Relaxed structures: SrHfO3

The amount of Ta in SrHfO3 was varied, by putting it in place of one Hf atom in cells of 40 and 20 atoms. In each cell the atoms and the lattice relaxed.

Ta substituting for Hf in SrHfO3 (I4/mcm), 12.5% Ta, spin-polarized, relaxed in r2SCAN:
{"group": "I4/m", "cell": {"a": 8.107, "c": 16.559}, "sites": [["Hf", "2b", 0, 0, 0.5], ["Hf", "4c", 0, 0.5, 0], ["Hf", "4d", 0, 0.5, 0.25], ["Hf", "4e", 0, 0, 0.2493], ["O", "4e", 0, 0, 0.1226], ["O", "4e", 0, 0, 0.3745], ["O", "8g", 0, 0.5, 0.125], ["O", "8h", 0.046, 0.755, 0], ["O", "8h", 0.0506, 0.7497, 0.5], ["O", "16i", 0.0546, 0.2498, 0.2491], ["Sr", "16i", 0.2499, 0.75, 0.1251], ["Ta", "2a", 0, 0, 0]]}

Ta substituting for Hf in SrHfO3 (I4/mcm), 12.5% Ta, spin-polarized, relaxed in PBEsol:
{"group": "I4/m", "cell": {"a": 8.064, "c": 16.513}, "sites": [["Hf", "2b", 0, 0, 0.5], ["Hf", "4c", 0, 0.5, 0], ["Hf", "4d", 0, 0.5, 0.25], ["Hf", "4e", 0, 0, 0.2492], ["O", "4e", 0, 0, 0.1223], ["O", "4e", 0, 0, 0.3745], ["O", "8g", 0, 0.5, 0.1249], ["O", "8h", 0.0493, 0.7554, 0], ["O", "8h", 0.0545, 0.7497, 0.5], ["O", "16i", 0.0576, 0.2498, 0.2491], ["Sr", "16i", 0.2498, 0.7502, 0.3747], ["Ta", "2a", 0, 0, 0]]}

Ta substituting for Hf in SrHfO3 (I4/mcm), 12.5% Ta, spin-polarized, relaxed in HSE06:
{"group": "I4/m", "cell": {"a": 8.105, "c": 16.56}, "sites": [["Hf", "2b", 0, 0, 0.5], ["Hf", "4c", 0, 0.5, 0], ["Hf", "4d", 0, 0.5, 0.25], ["Hf", "4e", 0, 0, 0.2494], ["O", "4e", 0, 0, 0.1234], ["O", "4e", 0, 0, 0.3747], ["O", "8g", 0, 0.5, 0.125], ["O", "8h", 0.0471, 0.7549, 0], ["O", "8h", 0.0519, 0.7496, 0.5], ["O", "16i", 0.055, 0.25, 0.2495], ["Sr", "16i", 0.2492, 0.2495, 0.1252], ["Ta", "2a", 0, 0, 0]]}

Ta substituting for Hf in SrHfO3 (I4/mcm), 25% Ta, spin-polarized, relaxed in r2SCAN (doubtful):
{"group": "P4/m", "cell": {"a": 5.735, "c": 8.233}, "sites": [["Hf", "1b", 0, 0, 0.5], ["Hf", "1c", 0.5, 0.5, 0], ["Hf", "1d", 0.5, 0.5, 0.5], ["O", "2g", 0, 0, 0.2454], ["O", "2h", 0.5, 0.5, 0.2497], ["O", "4j", 0.2078, 0.7163, 0], ["O", "4k", 0.1947, 0.3046, 0.5], ["Sr", "4i", 0, 0.5, 0.2488], ["Ta", "1a", 0, 0, 0]]}

Ta substituting for Hf in SrHfO3 (I4/mcm), 25% Ta, spin-polarized, relaxed in PBEsol:
{"group": "P4/m", "cell": {"a": 5.703, "c": 8.218}, "sites": [["Hf", "1b", 0, 0, 0.5], ["Hf", "1c", 0.5, 0.5, 0], ["Hf", "1d", 0.5, 0.5, 0.5], ["O", "2g", 0, 0, 0.2456], ["O", "2h", 0.5, 0.5, 0.2497], ["O", "4j", 0.2031, 0.712, 0], ["O", "4k", 0.1916, 0.3078, 0.5], ["Sr", "4i", 0, 0.5, 0.2497], ["Ta", "1a", 0, 0, 0]]}
